Cubic Zr6PtAg from first principles

Zr6PtAg was built from Zr6PtPd (Pm-3) by replacing Pd by Ag.

Method
We optimised the atoms and lattice with plane-wave r2SCAN in our DFT code, keeping the symmetry. For comparison we relaxed it with the hybrid HSE06 (our DFT code) and PBEsol (our DFT code).

Computing times, on virtual CPUs of a shared AMD EPYC server
Method | k-points | One run
r2SCAN (our DFT code) | 7×7×7 | 42 s on 1 CPU
PBEsol (our DFT code) | 7×7×7 | 24 s on 1 CPU
TM (VASP) | 7×7×7 | not given
r2SCAN+SOC (our DFT code) | 7×7×7 | 76 s on 1 CPU
HISS (our DFT code) | 6×6×6 | 44 s on 6 CPUs
HSE06 (our DFT code) | 6×6×6 | 42 s on 6 CPUs
One run is the wall time to compute the 8-atom cell from scratch, at fixed geometry with those k-points, plus any analysis of its bands, orbitals and charges, which differs between methods.

The resistivity is only the part that phonons cause in a perfect, ordered crystal, by the Boltzmann equation with harmonic phonons and no thermal expansion. In tests, half of 74 compounds measured 1.1 to 2 times r2SCAN's value, or 1.2 to 2.1 times PBEsol's, in part from their defects. A quarter measured more, carbides often several times as much, and a few about a third less than was computed. Spin-orbit coupling is left out, and can matter with Pt: in tests with Ta, W, Re, Ir and Pt, leaving it out put the resistivity 4 to 36% low. With a mean free path under about 3 nm a real metal's resistivity begins to saturate. That is left out, and may be why PBEsol puts titanium's and vanadium's about 25% high. Vanadium's is 60% high in r2SCAN, which makes its coupling too strong. HSE06 tends to make a metal's bands too wide and its moments too large, so a GGA is often nearer to measurement.

Structure
The crystal is cubic (Pm-3). Its primitive cell in POSCAR format:
Zr6PtAg
1.0
5.494 0 0
0 5.494 0
0 0 5.494
Zr Ag Pt
6 1 1
Direct
0.256 0 0.5
0.744 0 0.5
0.5 0.256 0
0.5 0.744 0
0 0.5 0.256
0 0.5 0.744
0 0 0
0.5 0.5 0.5

Properties
Method | Formation energy (eV/atom) | Volume per atom (Å³) | Resistivity from phonons at 300 K (mean over directions), in μΩ cm | Bulk modulus (GPa)
r2SCAN | −0.308 | 20.73 | 84 | n/a
HSE06 | −0.299 | 20.64 | n/a | n/a
PBEsol | −0.322 | 20.03 | 71 | 128

It has no band gap in r2SCAN, and the states at the Fermi level are mainly Zr d. It has none in HISS or HSE06 either.

Stability
At 0 K, r2SCAN finds no imaginary vibration in a supercell of 64 atoms.